Relaxed structures: Pb7SnSe8

One point defect at a time was put into Pb7SnSe8: Se vacancy (site 2 of 4); Sn-on-Se antisite (site 4 of 4); Pb vacancy (site 3 of 4). The perfect cell has 32 atoms. Its lattice was held, and the atoms relaxed.

Pb7SnSe8 (P-1), relaxed in r2SCAN:
{"group": "P-1", "cell": {"a": 4.355, "b": 9.739, "c": 11.525, "alpha": 85.17, "beta": 79.11, "gamma": 77.1}, "sites": [["Pb", "1a", 0, 0, 0], ["Pb", "2i", 0.1263, 0.1243, 0.624], ["Pb", "2i", 0.2489, 0.2513, 0.2497], ["Pb", "2i", 0.376, 0.3758, 0.8723], ["Se", "2i", 0.0599, 0.5619, 0.3182], ["Se", "2i", 0.1872, 0.6866, 0.9392], ["Se", "2i", 0.3152, 0.8079, 0.5623], ["Se", "2i", 0.4371, 0.9379, 0.1881], ["Sn", "1h", 0.5, 0.5, 0.5]]}

A neutral Se vacancy (site 2 of 4) in Pb7SnSe8 (P-1), 32-atom cell, relaxed in r2SCAN:
31
Lattice="-0.0013 -8.7091 -0.0003 9.4938 2.1787 -0.0007 0.4984 -2.1768 11.3065" pbc="T T T"
Pb 9.455 2.145 0.007
Se 3.006 -0.005 0.627
Se 3.011 -4.338 0.72
Pb 5.932 -4.276 1.403
Pb 6.019 -0.072 1.45
Se 8.995 0.002 2.127
Se 9.003 -4.352 2.154
Pb 2.447 -6.452 2.756
Pb 2.534 -2.265 2.812
Se 5.519 -2.177 3.513
Se 5.493 -6.512 3.758
Pb 8.557 -6.511 4.28
Pb 8.464 -2.207 4.271
Se 2.081 -4.375 4.925
Se 2.112 -8.695 5.028
Sn 4.92 -8.569 5.669
Sn 4.981 -4.482 5.7
Se 7.97 -4.36 6.357
Se 8.079 0 6.417
Pb 1.451 -6.557 7.083
Pb 1.497 -2.157 7.102
Se 4.53 -6.527 7.651
Pb 7.499 -6.565 8.487
Pb 7.307 -2.142 8.502
Se 1.019 -8.712 9.186
Se 0.958 -4.338 9.197
Pb 3.985 -4.105 9.75
Pb 4.063 -8.997 9.753
Se 6.964 -8.715 10.575
Se 6.966 -4.322 10.638
Pb 0.543 -6.501 11.29

A neutral Se vacancy (site 2 of 4) in Pb7SnSe8 (P-1), 32-atom cell, relaxed in PBEsol:
31
Lattice="0.0007 -8.6 0.0002 9.3748 2.1492 -0.0003 0.4933 -2.1503 11.1659" pbc="T T T"
Se 3 -4.306 0.537
Se 2.966 -0.007 0.663
Pb 5.908 -4.288 1.426
Pb 5.91 -0.003 1.45
Se 8.887 -4.306 2.111
Se 8.887 -0.003 2.113
Pb 2.465 -6.414 2.73
Pb 2.5 -2.182 2.745
Se 5.436 -2.148 3.588
Se 5.407 -6.442 3.723
Pb 8.45 -6.445 4.213
Pb 8.413 -2.154 4.204
Se 2.106 -8.617 4.883
Se 2.054 -4.314 4.873
Sn 4.958 -8.584 5.619
Sn 4.927 -4.286 5.645
Se 7.843 -4.304 6.298
Se 7.973 0.005 6.321
Pb 1.465 -6.468 6.953
Pb 1.519 -2.143 6.976
Se 4.443 -6.453 7.622
Pb 7.387 -6.448 8.4
Pb 7.281 -2.153 8.366
Se 0.861 -4.315 9.046
Se 0.992 -8.604 9.069
Pb 3.903 -4.21 9.625
Pb 3.974 -8.689 9.675
Se 6.877 -8.597 10.519
Se 6.831 -4.283 10.509
Pb 9.851 -4.298 11.146
Pb 9.854 -0.009 11.163

A neutral Sn-on-Se antisite (site 4 of 4) in Pb7SnSe8 (P-1), 32-atom cell, relaxed in r2SCAN:
32
Lattice="-0.0013 -8.7091 -0.0003 9.4938 2.1787 -0.0007 0.4984 -2.1768 11.3065" pbc="T T T"
Pb 0.004 -8.693 0.027
Se 2.981 -4.327 0.682
Se 2.997 0.035 0.705
Pb 6.006 -4.356 1.367
Pb 6.001 -0.001 1.453
Se 9.023 -4.357 2.129
Se 9.011 0.006 2.123
Pb 2.486 -6.544 2.797
Pb 2.51 -2.166 2.818
Se 5.473 -6.519 3.719
Se 5.481 -2.126 3.66
Pb 8.498 -6.546 4.263
Pb 8.502 -2.172 4.267
Se 2.056 -8.698 4.959
Se 2.06 -4.338 4.961
Sn 4.988 -4.415 5.631
Sn 5.039 -0.013 5.598
Se 7.96 -4.353 6.344
Se 7.966 0.004 6.279
Pb 1.47 -6.562 7.039
Pb 1.506 -2.175 7.032
Se 4.484 -6.488 7.733
Se 4.474 -2.15 7.731
Pb 7.455 -6.562 8.503
Pb 7.462 -2.219 8.498
Se 0.998 -8.703 9.179
Se 1.014 -4.359 9.201
Pb 3.983 -8.756 9.825
Pb 3.967 -4.387 9.8
Se 6.98 -8.698 10.632
Sn 6.978 -4.338 10.633
Pb 0.548 -6.519 11.303

A neutral Sn-on-Se antisite (site 4 of 4) in Pb7SnSe8 (P-1), 32-atom cell, relaxed in PBEsol:
32
Lattice="0.0007 -8.6 0.0002 9.3748 2.1492 -0.0003 0.4933 -2.1503 11.1659" pbc="T T T"
Pb 9.368 -6.435 0.022
Pb 0.045 -4.3 0.011
Se 2.964 -4.282 0.653
Se 2.964 0.011 0.676
Pb 5.937 -4.285 1.41
Pb 5.918 0.01 1.451
Se 8.913 -4.315 2.113
Se 8.896 -0.004 2.092
Pb 2.474 -6.453 2.771
Pb 2.482 -2.134 2.781
Se 5.415 -6.436 3.635
Se 5.412 -2.136 3.602
Pb 8.399 -6.47 4.217
Pb 8.408 -2.142 4.211
Se 2.04 -8.596 4.889
Se 2.034 -4.297 4.887
Sn 4.956 -8.585 5.559
Sn 4.942 -4.319 5.57
Se 7.86 -0.011 6.221
Se 7.856 -4.305 6.257
Pb 1.447 -6.469 6.957
Pb 1.466 -2.151 6.956
Se 4.432 -6.44 7.613
Se 4.423 -2.13 7.595
Pb 7.373 -6.475 8.391
Pb 7.361 -2.171 8.404
Se 0.985 -8.604 9.059
Se 0.988 -4.313 9.081
Pb 3.951 -8.625 9.708
Pb 3.911 -4.312 9.695
Se 6.895 -8.601 10.495
Sn 6.891 -4.293 10.502

A neutral Pb vacancy (site 3 of 4) in Pb7SnSe8 (P-1), 32-atom cell, relaxed in r2SCAN:
31
Lattice="-0.0013 -8.7091 -0.0003 9.4938 2.1787 -0.0007 0.4984 -2.1768 11.3065" pbc="T T T"
Se 3.05 -4.388 0.736
Se 3.004 0.031 0.724
Pb 5.969 -4.319 1.29
Pb 5.941 -0.029 1.368
Se 8.988 -4.388 2.201
Se 9.003 0.015 2.192
Pb 2.49 -6.529 2.678
Pb 2.512 -2.176 2.698
Se 5.524 -6.714 3.804
Se 5.469 -2.006 3.801
Pb 8.452 -6.548 4.2
Pb 8.542 -2.182 4.209
Se 2.283 -8.724 5.038
Se 2.053 -4.324 5.013
Sn 4.972 -4.334 5.667
Sn 4.978 -0.015 5.687
Se 7.943 -4.349 6.425
Se 7.679 -0.029 6.374
Pb 1.521 -6.49 7.041
Pb 1.605 -2.177 7.024
Se 4.542 -6.767 7.52
Se 4.47 -1.971 7.528
Pb 7.453 -6.495 8.474
Pb 7.546 -2.22 8.484
Se 0.973 -8.702 9.223
Se 0.905 -4.35 9.18
Pb 3.967 -8.679 9.888
Se 6.967 -8.663 10.716
Se 7.01 -4.398 10.702
Pb 9.978 -4.312 11.217
Pb 0.563 -2.199 11.241

A neutral Pb vacancy (site 3 of 4) in Pb7SnSe8 (P-1), 32-atom cell, relaxed in PBEsol:
31
Lattice="0.0007 -8.6 0.0002 9.3748 2.1492 -0.0003 0.4933 -2.1503 11.1659" pbc="T T T"
Se 3.017 -4.322 0.703
Se 2.983 0.015 0.679
Pb 5.89 -4.258 1.368
Pb 5.881 -0.02 1.4
Se 8.868 -4.327 2.13
Se 8.885 0.013 2.132
Pb 2.48 -6.449 2.66
Pb 2.492 -2.158 2.689
Se 5.419 -2.081 3.645
Se 5.456 -6.526 3.664
Pb 8.397 -6.458 4.197
Pb 8.44 -2.162 4.184
Se 2.167 -8.616 4.944
Se 2.029 -4.28 4.917
Sn 4.915 -4.298 5.601
Sn 4.907 -0.023 5.621
Se 7.829 -4.299 6.307
Se 7.667 -0.013 6.275
Pb 1.481 -6.417 6.979
Pb 1.525 -2.164 6.962
Se 4.471 -6.62 7.452
Se 4.422 -2.004 7.482
Pb 7.354 -6.415 8.418
Pb 7.425 -2.174 8.43
Se 0.956 -8.6 9.075
Se 0.915 -4.293 9.059
Pb 3.936 -8.586 9.759
Se 6.889 -8.573 10.543
Se 6.92 -4.319 10.556
Pb 9.863 -4.266 11.118
Pb 0.561 -2.173 11.14
